Relaxed structures: Ta2Nb3WC6

Films of Ta2Nb3WC6 with (100) faces were cut to different thicknesses. Each has the bulk's composition, and bare surfaces. Indices refer to the conventional cell of the ordered crystal (C2/m). The in-plane lattice was held at the bulk's, and all atoms relaxed.

The (100) surface of Ta2Nb3WC6 (C2/m), 4.7 Å film, relaxed in PBEsol (GPAW):
12
Lattice="8.8539 0 0 0 3.1254 0 0 0 16.1785" pbc="T T F"
C 2.198 0 6.496
C 6.647 0 6.555
Nb 4.436 0 6.685
Ta 8.848 0 6.701
Nb 2.215 1.563 8.089
C 4.443 1.563 8.082
W 6.642 1.563 8.089
C 8.841 1.563 8.096
Ta 4.436 0 9.478
Nb 8.849 0 9.494
C 6.637 0 9.623
C 2.233 0 9.682

The (100) surface of Ta2Nb3WC6 (C2/m), 9.4 Å film, relaxed in PBEsol (GPAW):
24
Lattice="8.8539 0 0 0 3.1254 0 0 0 20.879" pbc="T T F"
C 2.165 0 6.512
C 6.66 0 6.478
Nb 4.498 0 6.684
Ta 8.805 0 6.72
Nb 2.24 1.563 7.948
C 4.442 1.563 8.06
W 6.614 1.563 8.051
C 8.836 1.563 8.089
Ta 4.425 0 9.615
C 6.638 0 9.634
Nb 0.012 0 9.663
C 2.22 0 9.687
C 0.007 1.563 11.245
C 4.426 1.563 11.192
Nb 6.634 1.563 11.216
Ta 2.221 1.563 11.264
W 0.032 0 12.828
C 2.204 0 12.819
C 6.664 0 12.79
Nb 4.406 0 12.931
Nb 2.148 1.563 14.195
Ta 6.694 1.563 14.159
C 4.48 1.563 14.367
C 8.84 1.563 14.401

The (100) surface of Ta2Nb3WC6 (C2/m), 14.1 Å film, relaxed in PBEsol (GPAW):
36
Lattice="8.8539 0 0 0 3.1254 0 0 0 25.5796" pbc="T T F"
C 2.177 0 6.51
C 6.666 0 6.473
Nb 4.51 0 6.696
Ta 8.812 0 6.709
Nb 2.24 1.563 7.941
W 6.625 1.563 8.037
C 4.451 1.563 8.062
C 8.838 1.563 8.074
Nb 0.012 0 9.638
Ta 4.428 0 9.631
C 6.643 0 9.626
C 2.221 0 9.679
C 0.01 1.563 11.232
C 4.429 1.563 11.191
Nb 6.662 1.563 11.241
Ta 2.204 1.563 11.266
W 0.003 0 12.79
C 2.202 0 12.794
Nb 4.43 0 12.79
C 6.658 0 12.786
Nb 2.198 1.563 14.338
Ta 6.657 1.563 14.314
C 8.851 1.563 14.347
C 4.432 1.563 14.388
Ta 4.433 0 15.949
C 6.64 0 15.901
Nb 8.849 0 15.942
C 2.218 0 15.954
C 0.023 1.563 17.506
W 2.236 1.563 17.543
C 4.41 1.563 17.518
Nb 6.621 1.563 17.639
Ta 0.049 0 18.871
Nb 4.351 0 18.884
C 2.195 0 19.106
C 6.684 0 19.069
